Relaxed structures: Ta2O5

Shear strain was applied to Ta2O5 between [010] and [001]. The strain is the decrease of the right angle between them, in hundredths of a radian. Only the atoms relaxed in the strained cells.

Ta2O5 (Cm), +1.5% shear strain between [010] and [001], relaxed in r2SCAN (VASP):
21
Lattice="-3.4768 3.3139 -5.3824 3.527 3.3663 -5.3824 -0.0539 -7.1662 0.008" pbc="T T T"
O 0.049 5.433 -10.119
O 0.021 2.943 -8.678
Ta 0.029 4.898 -8.136
O -0.006 -0.307 -7.75
Ta 0.015 1.554 -7.441
O -1.867 1.738 -6.855
O 1.901 1.758 -6.857
O -1.436 -2.704 -6.836
O 1.371 -2.697 -6.833
O 0.02 2.551 -5.682
Ta -1.824 3.128 -5.22
Ta 1.873 3.152 -5.242
O 1.34 -2.582 -4.05
O -1.39 -2.591 -4.04
O -1.436 1.992 -3.62
O 1.479 1.997 -3.632
O -0.005 -0.2 -3.072
Ta -0.018 -2.052 -2.786
Ta -0.027 -5.573 -2.281
O -0.02 -3.746 -1.802
O -0.054 -6.344 -0.409

Ta2O5 (Cm), +1.5% shear strain between [010] and [001], relaxed in PBEsol (VASP):
21
Lattice="-3.4584 3.3023 -5.3749 3.5084 3.3546 -5.3749 -0.0537 -7.1539 0" pbc="T T T"
O 0.05 5.388 -10.132
O 0.022 2.935 -8.681
Ta 0.03 4.886 -8.145
O -0.007 -0.315 -7.754
Ta 0.015 1.547 -7.441
O -1.86 1.731 -6.851
O 1.894 1.75 -6.852
O -1.436 -2.715 -6.833
O 1.377 -2.707 -6.832
O 0.02 2.523 -5.669
Ta -1.815 3.115 -5.212
Ta 1.863 3.136 -5.232
O 1.334 -2.579 -4.053
O -1.385 -2.59 -4.04
O -1.445 1.987 -3.604
O 1.483 1.994 -3.616
O -0.003 -0.191 -3.075
Ta -0.016 -2.048 -2.787
Ta -0.031 -5.575 -2.259
O -0.019 -3.739 -1.807
O -0.054 -6.315 -0.386

Ta2O5 (Cm), +3% shear strain between [010] and [001], relaxed in r2SCAN (VASP):
21
Lattice="-3.4517 3.2877 -5.3823 3.5521 3.3924 -5.3824 -0.1079 -7.1662 0.008" pbc="T T T"
O 0.099 5.433 -10.119
O 0.041 2.943 -8.679
Ta 0.059 4.898 -8.135
O -0.012 -0.307 -7.751
Ta 0.029 1.554 -7.441
O -1.85 1.729 -6.855
O 1.918 1.768 -6.857
O -1.464 -2.709 -6.836
O 1.334 -2.696 -6.829
O 0.04 2.548 -5.68
Ta 1.897 3.164 -5.254
Ta -1.8 3.116 -5.21
O 1.315 -2.577 -4.055
O -1.416 -2.596 -4.034
O -1.414 1.99 -3.612
O 1.501 2 -3.638
O -0.011 -0.199 -3.072
Ta -0.035 -2.052 -2.787
Ta -0.052 -5.572 -2.283
O -0.039 -3.745 -1.802
O -0.108 -6.344 -0.412

Ta2O5 (Cm), +3% shear strain between [010] and [001], relaxed in PBEsol (VASP):
21
Lattice="-3.4335 3.2762 -5.3749 3.5333 3.3807 -5.3749 -0.1073 -7.1539 0" pbc="T T T"
O 0.099 5.389 -10.132
O 0.043 2.935 -8.683
Ta 0.06 4.886 -8.144
O -0.014 -0.315 -7.754
Ta 0.03 1.547 -7.442
O -1.842 1.721 -6.851
O 1.91 1.761 -6.853
O -1.462 -2.721 -6.832
O 1.344 -2.704 -6.831
O 0.041 2.521 -5.669
Ta -1.791 3.104 -5.203
Ta 1.886 3.148 -5.243
O 1.309 -2.574 -4.058
O -1.409 -2.596 -4.033
O -1.425 1.984 -3.597
O 1.502 1.998 -3.621
O -0.005 -0.191 -3.074
Ta -0.033 -2.048 -2.786
Ta -0.063 -5.574 -2.261
O -0.038 -3.739 -1.804
O -0.108 -6.315 -0.389

Ta2O5 (Cm), +4.5% shear strain between [010] and [001], relaxed in r2SCAN (VASP):
21
Lattice="-3.4266 3.2616 -5.3823 3.5772 3.4186 -5.3825 -0.1618 -7.1662 0.008" pbc="T T T"
O 0.149 5.435 -10.119
O 0.062 2.943 -8.679
Ta 0.089 4.898 -8.135
O -0.018 -0.307 -7.751
Ta 0.043 1.554 -7.441
O -1.833 1.721 -6.854
O 1.935 1.778 -6.858
O -1.491 -2.715 -6.835
O 1.293 -2.695 -6.823
O 0.06 2.542 -5.676
Ta 1.921 3.176 -5.265
Ta -1.776 3.105 -5.2
O 1.291 -2.573 -4.06
O -1.441 -2.601 -4.03
O -1.392 1.989 -3.602
O 1.523 2.002 -3.643
O -0.017 -0.199 -3.072
Ta -0.054 -2.051 -2.788
Ta -0.077 -5.57 -2.287
O -0.055 -3.744 -1.803
O -0.162 -6.344 -0.418

Ta2O5 (Cm), +4.5% shear strain between [010] and [001], relaxed in PBEsol (VASP):
21
Lattice="-3.4085 3.2501 -5.3749 3.5583 3.4068 -5.3749 -0.161 -7.1539 0" pbc="T T T"
O 0.149 5.39 -10.131
O 0.065 2.935 -8.683
Ta 0.091 4.886 -8.144
O -0.021 -0.314 -7.755
Ta 0.045 1.547 -7.443
O -1.825 1.712 -6.851
O 1.927 1.771 -6.853
O -1.488 -2.727 -6.831
O 1.309 -2.702 -6.828
O 0.061 2.517 -5.666
Ta 1.91 3.158 -5.254
Ta -1.767 3.094 -5.194
O 1.284 -2.569 -4.064
O -1.435 -2.601 -4.027
O -1.405 1.982 -3.589
O 1.521 2.002 -3.627
O -0.011 -0.191 -3.073
Ta -0.049 -2.048 -2.787
Ta -0.091 -5.572 -2.264
O -0.058 -3.738 -1.804
O -0.162 -6.315 -0.393
